Relaxed structures: NiH

Films of NiH with (110) faces were cut to different thicknesses. Each has the bulk's composition, and bare surfaces. The in-plane lattice was held at the bulk's, and all atoms relaxed.

NiH (Fm-3m), relaxed in r2SCAN (VASP):
{"group": "Fm-3m", "cell": {"a": 3.681}, "sites": [["H", "4b", 0, 0, 0.5], ["Ni", "4a", 0, 0, 0]]}

The (110) surface of NiH (Fm-3m), 3.9 Å film, relaxed in r2SCAN (VASP):
6
Lattice="2.603 0 0 0 3.6812 0 0 0 15.5952" pbc="T T F"
H 1.302 0 6.599
Ni 1.302 1.841 6.602
Ni 0 0 7.798
H 0 1.841 7.798
H 1.302 0 8.996
Ni 1.302 1.841 8.993

The (110) surface of NiH (Fm-3m), 3.9 Å film, relaxed in PBEsol (Quantum ESPRESSO):
6
Lattice="2.5962 0 0 0 3.6716 0 0 0 15.5952" pbc="T T F"
H 1.298 0 6.581
Ni 1.298 1.836 6.604
Ni 0 0 7.798
H 0 1.836 7.798
H 1.298 0 9.014
Ni 1.298 1.836 8.991

The (110) surface of NiH (Fm-3m), 6.5 Å film, relaxed in r2SCAN (VASP):
10
Lattice="2.603 0 0 0 3.6812 0 0 0 18.1905" pbc="T T F"
H 1.302 0 6.568
Ni 1.302 1.841 6.625
Ni 0 0 7.723
H 0 1.841 7.749
H 1.302 0 9.095
Ni 1.302 1.841 9.095
H 0 1.841 10.442
Ni 0 0 10.467
H 1.302 0 11.623
Ni 1.302 1.841 11.566

The (110) surface of NiH (Fm-3m), 6.5 Å film, relaxed in PBEsol (Quantum ESPRESSO):
10
Lattice="2.5962 0 0 0 3.6716 0 0 0 18.1905" pbc="T T F"
H 1.298 0 6.556
Ni 1.298 1.836 6.634
Ni 0 0 7.73
H 0 1.836 7.765
H 1.298 0 9.095
Ni 1.298 1.836 9.095
H 0 1.836 10.426
Ni 0 0 10.46
H 1.298 0 11.635
Ni 1.298 1.836 11.556

The (110) surface of NiH (Fm-3m), 9.1 Å film, relaxed in r2SCAN (VASP):
14
Lattice="2.603 0 0 0 3.6812 0 0 0 20.7857" pbc="T T F"
H 1.302 0 6.559
Ni 1.302 1.841 6.63
Ni 0 0 7.708
H 0 1.841 7.73
H 1.302 0 9.096
Ni 1.302 1.841 9.117
Ni 0 0 10.393
H 0 1.841 10.393
H 1.302 0 11.69
Ni 1.302 1.841 11.669
Ni 0 0 13.078
H 0 1.841 13.056
H 1.302 0 14.227
Ni 1.302 1.841 14.155

The (110) surface of NiH (Fm-3m), 9.1 Å film, relaxed in PBEsol (Quantum ESPRESSO):
14
Lattice="2.5962 0 0 0 3.6716 0 0 0 20.7857" pbc="T T F"
H 1.298 0 6.549
Ni 1.298 1.836 6.642
Ni 0 0 7.717
H 0 1.836 7.756
H 1.298 0 9.094
Ni 1.298 1.836 9.119
Ni 0 0 10.393
H 0 1.836 10.393
H 1.298 0 11.691
Ni 1.298 1.836 11.667
H 0 1.836 13.029
Ni 0 0 13.069
Ni 1.298 1.836 14.144
H 1.298 0 14.237

The (110) surface of NiH (Fm-3m), 11.7 Å film, relaxed in r2SCAN (VASP):
18
Lattice="2.603 0 0 0 3.6812 0 0 0 23.3809" pbc="T T F"
H 1.302 0 6.551
Ni 1.302 1.841 6.623
Ni 0 0 7.698
H 0 1.841 7.724
H 1.302 0 9.1
Ni 1.302 1.841 9.116
Ni 0 0 10.377
H 0 1.841 10.374
H 1.302 0 11.69
Ni 1.302 1.841 11.69
Ni 0 0 13.004
H 0 1.841 13.007
H 1.302 0 14.281
Ni 1.302 1.841 14.265
Ni 0 0 15.683
H 0 1.841 15.657
H 1.302 0 16.83
Ni 1.302 1.841 16.757

The (110) surface of NiH (Fm-3m), 11.7 Å film, relaxed in PBEsol (Quantum ESPRESSO):
18
Lattice="2.5962 0 0 0 3.6716 0 0 0 23.3809" pbc="T T F"
H 1.298 0 6.544
Ni 1.298 1.836 6.638
Ni 0 0 7.712
H 0 1.836 7.755
H 1.298 0 9.097
Ni 1.298 1.836 9.121
Ni 0 0 10.381
H 0 1.836 10.384
H 1.298 0 11.69
Ni 1.298 1.836 11.69
Ni 0 0 13
H 0 1.836 12.997
H 1.298 0 14.284
Ni 1.298 1.836 14.26
H 0 1.836 15.626
Ni 0 0 15.669
Ni 1.298 1.836 16.743
H 1.298 0 16.837
